Relaxed structures: HfTeSe4

In HfTeSe4, every Hf atom was replaced by Zr or Sn. Each began in the structure of HfTeSe4, and the atoms and the lattice relaxed within its symmetry.

HfTeSe4 (C2/m), relaxed in r2SCAN+D3(BJ) (VASP):
{"group": "C2/m", "cell": {"a": 13.982, "b": 3.827, "c": 6.784, "beta": 118.49}, "sites": [["Hf", "2a", 0, 0, 0], ["Se", "4i", 0.1249, 0.5, 0.2822], ["Se", "4i", 0.13, 0, 0.8105], ["Te", "2d", 0, 0.5, 0.5]]}

HfTeSe4 (C2/m), relaxed in rev-vdW-DF2 (VASP):
{"group": "C2/m", "cell": {"a": 13.874, "b": 3.835, "c": 6.813, "beta": 118.86}, "sites": [["Hf", "2a", 0, 0, 0], ["Se", "4i", 0.128, 0.5, 0.2842], ["Se", "4i", 0.1341, 0, 0.8161], ["Te", "2d", 0, 0.5, 0.5]]}

HfTeSe4 (C2/m), relaxed in HSE06+D3(BJ) (VASP):
{"group": "C2/m", "cell": {"a": 13.478, "b": 3.766, "c": 6.682, "beta": 119.15}, "sites": [["Hf", "2a", 0, 0, 0], ["Se", "4i", 0.1304, 0.5, 0.2892], ["Se", "4i", 0.1355, 0, 0.8142], ["Te", "2d", 0, 0.5, 0.5]]}

HfTeSe4 (C2/m), relaxed in LDA (SIESTA):
{"group": "C2/m", "cell": {"a": 13.326, "b": 3.776, "c": 6.748, "beta": 119.72}, "sites": [["Hf", "2a", 0, 0, 0], ["Se", "4i", 0.1331, 0.5, 0.2864], ["Se", "4i", 0.1416, 0, 0.8275], ["Te", "2d", 0, 0.5, 0.5]]}

ZrTeSe4 (C2/m), relaxed in rev-vdW-DF2 (VASP):
{"group": "C2/m", "cell": {"a": 13.851, "b": 3.856, "c": 6.838, "beta": 119.15}, "sites": [["Se", "4i", 0.1292, 0.5, 0.2883], ["Se", "4i", 0.1351, 0, 0.8145], ["Te", "2d", 0, 0.5, 0.5], ["Zr", "2a", 0, 0, 0]]}

ZrTeSe4 (C2/m), relaxed in HSE06+D3(BJ) (VASP):
{"group": "C2/m", "cell": {"a": 13.463, "b": 3.786, "c": 6.708, "beta": 119.37}, "sites": [["Se", "4i", 0.1314, 0.5, 0.2929], ["Se", "4i", 0.1363, 0, 0.8122], ["Te", "2d", 0, 0.5, 0.5], ["Zr", "2a", 0, 0, 0]]}

SnTeSe4 (C2/m), relaxed in rev-vdW-DF2 (VASP):
{"group": "C2/m", "cell": {"a": 13.852, "b": 3.925, "c": 6.757, "beta": 119.12}, "sites": [["Se", "4i", 0.1347, 0.5, 0.9766], ["Se", "4i", 0.1383, 0, 0.4638], ["Sn", "2a", 0, 0, 0], ["Te", "2d", 0, 0.5, 0.5]]}

SnTeSe4 (C2/m), relaxed in HSE06+D3(BJ) (VASP):
{"group": "C2/m", "cell": {"a": 13.56, "b": 3.828, "c": 6.606, "beta": 119.08}, "sites": [["Se", "4i", 0.1339, 0.5, 0.9756], ["Se", "4i", 0.1377, 0, 0.4633], ["Sn", "2a", 0, 0, 0], ["Te", "2d", 0, 0.5, 0.5]]}

SnTeSe4 (C2/m), relaxed in LDA (SIESTA) (doubtful: it relaxed to a cell whose proportions differ from the given one's by over 8%):
{"group": "C2/m", "cell": {"a": 13.057, "b": 3.914, "c": 6.792, "beta": 121.21}, "sites": [["Se", "4i", 0.1458, 0.5, 0.3042], ["Se", "4i", 0.1515, 0, 0.8259], ["Sn", "2a", 0, 0, 0], ["Te", "2d", 0, 0.5, 0.5]]}
